Relaxed structures: CuScS2

Shear strain was applied to CuScS2 between [001] and [110]. The strain is the decrease of the right angle between them, in hundredths of a radian. Only the atoms relaxed in the strained cells.

CuScS2 (I-42d), +1.12% shear strain between [001] and [110], relaxed in r2SCAN:
{"group": "Cc", "cell": {"a": 7.676, "b": 7.676, "c": 6.809, "beta": 123.67}, "sites": [["Cu", "4a", 0.3746, 0.3734, 0.5], ["S", "4a", 0.0117, 0.3653, 0.2506], ["S", "4a", 0.49, 0.3864, 0.2494], ["Sc", "4a", 0.3737, 0.1256, 0]]}

CuScS2 (I-42d), +1.12% shear strain between [001] and [110], relaxed in PBEsol:
{"group": "Cc", "cell": {"a": 7.583, "b": 7.583, "c": 6.754, "beta": 123.51}, "sites": [["Cu", "4a", 0.3744, 0.3733, 0.4999], ["S", "4a", 0.0133, 0.3638, 0.2506], ["S", "4a", 0.4886, 0.3881, 0.2494], ["Sc", "4a", 0.3737, 0.1257, 0.0001]]}

CuScS2 (I-42d), +2.25% shear strain between [001] and [110], relaxed in r2SCAN:
{"group": "Cc", "cell": {"a": 7.677, "b": 7.676, "c": 6.773, "beta": 123.22}, "sites": [["Cu", "4a", 0.3741, 0.372, 0.4999], ["S", "4a", 0.0127, 0.366, 0.2512], ["S", "4a", 0.4906, 0.3872, 0.2487], ["Sc", "4a", 0.3725, 0.1261, 0.0002]]}

CuScS2 (I-42d), +2.25% shear strain between [001] and [110], relaxed in PBEsol:
{"group": "Cc", "cell": {"a": 7.584, "b": 7.583, "c": 6.719, "beta": 123.06}, "sites": [["Cu", "4a", 0.3742, 0.371, 0.4998], ["S", "4a", 0.0145, 0.3651, 0.2514], ["S", "4a", 0.489, 0.3894, 0.2485], ["Sc", "4a", 0.3723, 0.1265, 0.0002]]}

CuScS2 (I-42d), +3.38% shear strain between [001] and [110], relaxed in r2SCAN:
{"group": "Cc", "cell": {"a": 7.677, "b": 7.676, "c": 6.737, "beta": 122.78}, "sites": [["Cu", "4a", 0.3731, 0.3707, 0.4998], ["S", "4a", 0.0135, 0.367, 0.2509], ["S", "4a", 0.4916, 0.3882, 0.2489], ["Sc", "4a", 0.3717, 0.1273, 0.0003]]}

CuScS2 (I-42d), +3.38% shear strain between [001] and [110], relaxed in PBEsol:
{"group": "Cc", "cell": {"a": 7.584, "b": 7.583, "c": 6.683, "beta": 122.61}, "sites": [["Cu", "4a", 0.3738, 0.369, 0.4996], ["S", "4a", 0.0157, 0.3661, 0.2522], ["S", "4a", 0.4897, 0.3906, 0.2477], ["Sc", "4a", 0.3709, 0.1271, 0.0005]]}
